Relaxed structures: Cd2HgS2Te

In Cd2HgS2Te, every Cd atom was replaced by Mg, Zn or Pb. Each began in the structure of Cd2HgS2Te, and the atoms and the lattice relaxed within its symmetry.

Cd2HgS2Te (Cm), relaxed in PBEsol (VASP):
{"group": "Cm", "cell": {"a": 14.221, "b": 4.294, "c": 6.04, "beta": 115.04}, "sites": [["Cd", "2a", 0.1543, 0.5, 0.6333], ["Cd", "2a", 0.3343, 0, 0.3731], ["Hg", "2a", 0.0105, 0, 0.9955], ["S", "2a", 0.004, 0.5, 0.7523], ["S", "2a", 0.1649, 0, 0.4168], ["Te", "2a", 0.332, 0.5, 0.079]]}

Cd2HgS2Te (Cm), relaxed in WC (SIESTA):
{"group": "Cm", "cell": {"a": 14.128, "b": 4.278, "c": 5.961, "beta": 114.72}, "sites": [["Cd", "2a", 0.1527, 0.5, 0.6728], ["Cd", "2a", 0.3327, 0, 0.2913], ["Hg", "2a", 0.013, 0, 0.0332], ["S", "2a", 0.0034, 0.5, 0.2535], ["S", "2a", 0.1644, 0, 0.9102], ["Te", "2a", 0.3337, 0.5, 0.5888]]}

Mg2HgS2Te (Cm), relaxed in WC (SIESTA):
{"group": "Cm", "cell": {"a": 13.964, "b": 4.268, "c": 5.822, "beta": 114.08}, "sites": [["Hg", "2a", 0.014, 0, 0.0332], ["Mg", "2a", 0.1501, 0.5, 0.6753], ["Mg", "2a", 0.3324, 0, 0.287], ["S", "2a", 0.0039, 0.5, 0.2623], ["S", "2a", 0.1678, 0, 0.9061], ["Te", "2a", 0.3319, 0.5, 0.586]]}

Zn2HgS2Te (Cm), relaxed in WC (SIESTA):
{"group": "Cm", "cell": {"a": 13.331, "b": 4.045, "c": 5.749, "beta": 114.79}, "sites": [["Hg", "2a", 0.0132, 0, 0.9979], ["S", "2a", 0.0026, 0.5, 0.7221], ["S", "2a", 0.1723, 0, 0.4396], ["Te", "2a", 0.324, 0.5, 0.084], ["Zn", "2a", 0.1554, 0.5, 0.6306], ["Zn", "2a", 0.3325, 0, 0.3758]]}

Pb2HgS2Te (Cm), relaxed in r2SCAN (VASP):
{"group": "Cm", "cell": {"a": 17.764, "b": 4.38, "c": 4.769, "beta": 103.81}, "sites": [["Hg", "2a", 0.0085, 0, 0.0053], ["Pb", "2a", 0.1527, 0.5, 0.5898], ["Pb", "2a", 0.3391, 0, 0.2101], ["S", "2a", 0.1494, 0, 0.9569], ["S", "2a", 0.4991, 0, 0.3096], ["Te", "2a", 0.3512, 0.5, 0.6783]]}

Pb2HgS2Te (Cm), relaxed in WC (SIESTA):
{"group": "Cm", "cell": {"a": 17.547, "b": 4.336, "c": 4.501, "beta": 102.72}, "sites": [["Hg", "2a", 0.0097, 0, 0.0267], ["Pb", "2a", 0.1566, 0.5, 0.5662], ["Pb", "2a", 0.331, 0, 0.1762], ["S", "2a", 0.1543, 0, 0.9751], ["S", "2a", 0.4973, 0, 0.3287], ["Te", "2a", 0.3511, 0.5, 0.677]]}

Zn2HgS2Te (Cm), held on the lattice of Cd2HgS2Te, relaxed in PBEsol (VASP):
{"group": "Cm", "cell": {"a": 14.221, "b": 4.295, "c": 6.04, "beta": 115.04}, "sites": [["Hg", "2a", 0.0085, 0, 0.9964], ["S", "2a", 0.0028, 0.5, 0.7191], ["S", "2a", 0.1742, 0, 0.4372], ["Te", "2a", 0.3254, 0.5, 0.0883], ["Zn", "2a", 0.1563, 0.5, 0.6381], ["Zn", "2a", 0.3329, 0, 0.3709]]}

Zn2HgS2Te (Cm), held on the lattice of Cd2HgS2Te, relaxed in WC (SIESTA):
{"group": "Cm", "cell": {"a": 14.128, "b": 4.278, "c": 5.961, "beta": 114.72}, "sites": [["Hg", "2a", 0.0111, 0, 0.0278], ["S", "2a", 0.0026, 0.5, 0.2818], ["S", "2a", 0.1724, 0, 0.9092], ["Te", "2a", 0.3267, 0.5, 0.566], ["Zn", "2a", 0.1552, 0.5, 0.6744], ["Zn", "2a", 0.332, 0, 0.2907]]}
